Orthorhombic Hf3NbC3N from first principles

Hf3NbC3N was derived from Hf3ZrC3N (Amm2; itself made from HfC by substitution) by replacing Zr by Nb.

Structure relaxed by r2SCAN in the program VASP. Relaxed separately: PBEsol (Quantum ESPRESSO) and the machine-learned potential PET-MAD-S 1.6.

Computing times, on virtual CPUs of a shared Intel Xeon server
Method | k-points | One run
r2SCAN (VASP) | 12×8×8 | not given
r2SCAN (GPAW) | 12×8×8 | 7.2 min on 8 CPUs
PBEsol (Quantum ESPRESSO) | 12×8×8 | not given
PET-MAD-S 1.6 | n/a | under 1 s on 1 CPU
PBEsol+DMFT (w2dynamics) | 12×8×8 | not given
One run is the wall time to compute the 8-atom cell from scratch, at fixed geometry with those k-points, plus any analysis of its bands, orbitals and charges, which differs between methods. DMFT's k-points and times are for primitive cells, which can have fewer atoms, and one run covers its bands and all the iterations of its loop.

The formation energy's elemental references include diamond-cubic C. The density of states is a broadened average over interpolated bands, and can be 20% or more from the value at the Fermi level itself.

{"space_group": "Amm2 (No. 38)", "abc_angstrom": [3.221, 6.451, 9.161], "angles": [90, 90, 90], "sites": [["C", "4e", 0.5, 0.2545, 0.0006], ["C", "2a", 0, 0, 0.7478], ["N", "2a", 0, 0, 0.2487], ["Nb", "2a", 0, 0, 0.5065], ["Hf", "2a", 0, 0, 0.9967], ["Hf", "4e", 0.5, 0.2488, 0.2495]]}

At 0 K, PET-MAD-S 1.6 finds no imaginary vibration in a supercell of 16 atoms.

Formation energy (eV/atom): r2SCAN gives −1.306, PBEsol gives −1.190, PET-MAD-S 1.6 gives −1.259
Volume per atom (Å³): r2SCAN gives 11.90, PBEsol gives 11.72, PET-MAD-S 1.6 gives 11.93
Bulk modulus (GPa): PET-MAD-S 1.6 gives 230
Density of states at E_F (states/eV per atom): r2SCAN gives 0.26, PBEsol gives 0.27

It has no band gap in r2SCAN, and the states at the Fermi level are mainly Hf d and Nb d. Dynamical mean-field theory (PBEsol+DMFT in w2dynamics; U = 3.1 eV and J = 0.48 eV on Nb d; a static U of 6 eV on N p) describes the paramagnet at 600 K. Such results depend on U and J, and some true Mott insulators stay metals. The paramagnet is a Fermi liquid. It has a mass enhancement of 1.0 and no large unscreened d moment.